Relaxed structures: Bi2Se3

The amount of Cr in Bi2Se3 was varied, by putting it in place of one Bi atom (site 1 of 2) in cells of 40 and 20 atoms. In each cell the atoms and the lattice relaxed.

Bi2Se3 (Pnma), relaxed in PBE+D3(BJ) (VASP):
{"group": "Pnma", "cell": {"a": 11.654, "b": 4.119, "c": 11.43}, "sites": [["Bi", "4c", 0.0027, 0.25, 0.3286], ["Bi", "4c", 0.1619, 0.75, 0.0382], ["Se", "4c", 0.0559, 0.25, 0.8666], ["Se", "4c", 0.1264, 0.75, 0.4441], ["Se", "4c", 0.2203, 0.25, 0.201]]}

Cr substituting for Bi (site 1 of 2) in Bi2Se3 (Pnma), 6.25% Cr, spin-polarized, relaxed in PBE+D3(BJ) (VASP):
40
Lattice="0 -8.1682 0 11.6146 0 -0.0565 -0.0552 4.0841 11.4277" pbc="T T T"
Bi 1.892 -5.082 0.393
Bi 1.892 -1.044 0.393
Se 7.298 -5.113 0.603
Se 7.298 -1.013 0.603
Se 10.876 -4.881 1.231
Se 10.876 -1.245 1.231
Bi 5.805 -7.147 1.873
Bi 5.835 -3.063 1.925
Se 2.447 -7.147 2.258
Se 2.523 -3.063 2.306
Se 8.331 1.021 3.348
Se 8.357 -3.063 3.377
Bi 11.577 -3.063 3.689
Bi 11.558 1.021 3.754
Se 5.12 -5.098 4.144
Se 5.12 -1.028 4.144
Se 1.38 -5.126 5.064
Se 1.38 -1 5.064
Bi 7.661 -5.111 5.236
Bi 7.661 -1.015 5.236
Bi 3.927 -3.063 6.121
Bi 3.884 1.021 6.112
Se 10.074 1.021 6.276
Se 10.056 -3.063 6.366
Se 6.461 -3.063 7.223
Se 6.42 1.021 7.202
Bi 11.487 -5.114 7.696
Bi 11.487 -1.012 7.696
Se 3.212 -5.106 7.981
Se 3.212 -1.02 7.981
Se 9.142 -0.734 9.349
Se 9.142 2.776 9.349
Bi 5.763 -1.008 9.441
Bi 5.763 3.05 9.441
Se 0.595 -3.063 9.9
Se 0.603 1.021 9.89
Se 4.27 -3.063 10.727
Se 4.287 1.021 10.758
Cr 10.064 1.021 10.949
Bi 9.681 -3.063 10.981

Cr substituting for Bi (site 1 of 2) in Bi2Se3 (Pnma), 12.5% Cr, spin-polarized, relaxed in PBE+D3(BJ) (VASP):
20
Lattice="0 4.0135 0 -0.0806 0 11.4771 11.6161 0 -0.0827" pbc="T T T"
Bi 1.876 3.01 0.366
Se 7.345 3.01 0.572
Se 10.8 3.01 1.068
Bi 5.835 1.003 1.875
Se 2.429 1.003 2.279
Se 8.341 1.003 3.343
Bi 11.546 1.003 3.714
Se 5.097 3.01 4.133
Se 1.351 3.01 5.094
Bi 7.635 3.01 5.228
Bi 3.902 1.003 6.147
Se 10.019 1.003 6.315
Se 6.433 1.003 7.243
Bi 11.435 3.01 7.729
Se 3.19 3.01 8.022
Bi 5.755 3.01 9.484
Se 9.211 3.01 9.538
Se 0.538 1.003 9.943
Se 4.239 1.003 10.79
Cr 9.994 1.003 10.977
